Relaxed structures: Ni2PAsS2

Films of Ni2PAsS2 with (001) faces were cut to different thicknesses. Each has the bulk's composition, and bare surfaces. The in-plane lattice was held at the bulk's, and all atoms relaxed.

The (001) surface of Ni2PAsS2 (P21), 5.6 Å film, relaxed in PBE (VASP):
12
Lattice="5.6294 0 0 0 5.6316 0 0 0 17.152" pbc="T T F"
As 3.544 4.867 6.502
S 4.954 2.155 6.613
Ni 5.596 0.063 7.338
Ni 2.83 2.828 7.363
S 2.143 0.679 7.631
P 0.638 3.488 7.648
P 5.032 0.673 9.504
S 3.527 3.494 9.521
Ni 2.84 0.012 9.789
Ni 0.073 2.878 9.814
S 0.716 4.97 10.539
As 2.126 2.051 10.65

The (001) surface of Ni2PAsS2 (P21), 11.3 Å film, relaxed in PBE (VASP):
24
Lattice="5.6294 0 0 0 5.6316 0 0 0 22.7877" pbc="T T F"
As 3.557 4.806 6.437
S 4.957 2.102 6.576
Ni 2.829 2.755 7.305
Ni 5.621 5.603 7.337
S 2.179 0.608 7.654
P 0.62 3.426 7.662
S 3.522 3.558 9.319
P 5.015 0.708 9.38
Ni 2.883 0.048 9.954
Ni 5.612 2.88 9.954
As 2.183 2.216 10.618
S 0.667 5.08 10.61
S 5.023 2.264 12.177
As 3.507 5.031 12.17
Ni 0.078 0.064 12.834
Ni 2.807 2.864 12.833
P 0.675 3.523 13.408
S 2.168 0.742 13.469
P 5.07 0.61 15.126
S 3.511 3.424 15.134
Ni 0.069 2.787 15.45
Ni 2.861 5.571 15.482
S 0.733 4.918 16.212
As 2.132 1.99 16.35

The (001) surface of Ni2PAsS2 (P21), 16.9 Å film, relaxed in PBE (VASP):
36
Lattice="5.6294 0 0 0 5.6316 0 0 0 28.4234" pbc="T T F"
As 3.565 4.799 6.445
S 4.969 2.095 6.576
Ni 2.837 2.748 7.307
Ni 5.627 5.597 7.335
S 2.182 0.603 7.656
P 0.628 3.42 7.66
S 3.529 3.542 9.323
P 5.023 0.697 9.379
Ni 2.876 0.039 9.948
Ni 5.625 2.873 9.962
As 2.184 2.2 10.623
S 0.662 5.058 10.61
As 3.528 4.987 12.14
S 5.035 2.229 12.185
Ni 2.796 2.821 12.851
Ni 0.09 5.631 12.864
P 0.663 3.468 13.444
S 2.205 0.691 13.483
S 3.505 3.507 14.94
P 5.047 0.652 14.979
Ni 2.914 0.005 15.572
Ni 5.62 2.815 15.559
S 0.675 5.045 16.238
As 2.182 2.171 16.284
S 5.048 2.242 17.813
As 3.526 5.016 17.801
Ni 0.085 0.057 18.461
Ni 2.834 2.855 18.476
P 0.687 3.513 19.045
S 2.181 0.726 19.1
P 5.081 0.604 20.763
S 3.528 3.419 20.767
Ni 0.082 2.781 21.089
Ni 2.873 5.564 21.116
S 0.741 4.911 21.847
As 2.145 1.984 21.978
